Crystal record: Y2Sc4AlN7 (I4mm)

This crystal was derived from Y2Sc4InN7 (I4mm; itself made from ScN by substitution) by replacing In by Al.

Method
PBEsol: plane-wave DFT (VASP), gave the structure
PET-OMAD-S+D3(BJ): machine-learned potential, relaxed for itself
r2SCAN: meta-GGA DFT (VASP), at the PBEsol geometry

Computing times, on virtual CPUs of a shared server
Method | k-points | One run
PBEsol (VASP) | 8×8×8 | 3.9 min on 2 CPUs
r2SCAN (VASP) | 8×8×8 | 5.5 min on 4 CPUs
PET-OMAD-S+D3(BJ) | n/a | under 1 s on 1 CPU
One run is the wall time to compute the 14-atom cell from scratch, at fixed geometry with those k-points, plus any analysis of its bands, orbitals and charges, which differs between methods.

A machine-learned potential finds that this structure, once disturbed, distorts and gains at least 15 meV per atom.

Structure
The crystal is tetragonal (I4mm). Its primitive cell in fractional coordinates:
a, b, c = 3.237, 3.237, 16.047 Å; α, β, γ = 95.79°, 84.21°, 90°
N 0.0675 0.9325 0.865
N 0.6381 0.3619 0.7237
N 0.2155 0.7845 0.5691
N 0.7886 0.2114 0.4227
N 0.3568 0.6432 0.2864
N 0.9375 0.0625 0.125
N 0.5034 0.4966 0.9932
Sc 0.5676 0.4324 0.8648
Sc 0.1362 0.8638 0.7276
Sc 0.2865 0.7135 0.427
Sc 0.8554 0.1446 0.2893
Y 0.7123 0.2877 0.5754
Y 0.4323 0.5677 0.1355
Al 0.0024 0.9976 0.9953

Y has 6 N at 2.26 to 2.43 Å; Sc has 6 N at 2.04 to 2.61 Å; Al has 6 N at 2.06 to 2.29 Å.

Stability
At 0 K, PET-OMAD-S+D3(BJ) finds it unstable, with imaginary vibration at the zone centre (down to 206i cm⁻¹).

Properties
Method | Band gap (eV) | Formation energy (eV/atom) | Volume per atom (Å³)
PBEsol | 0.00 | −1.791 | 11.89
PET-OMAD-S+D3(BJ) | n/a | −1.920 | 11.56
r2SCAN | 0.21 | n/a | n/a

It has no band gap in PBEsol.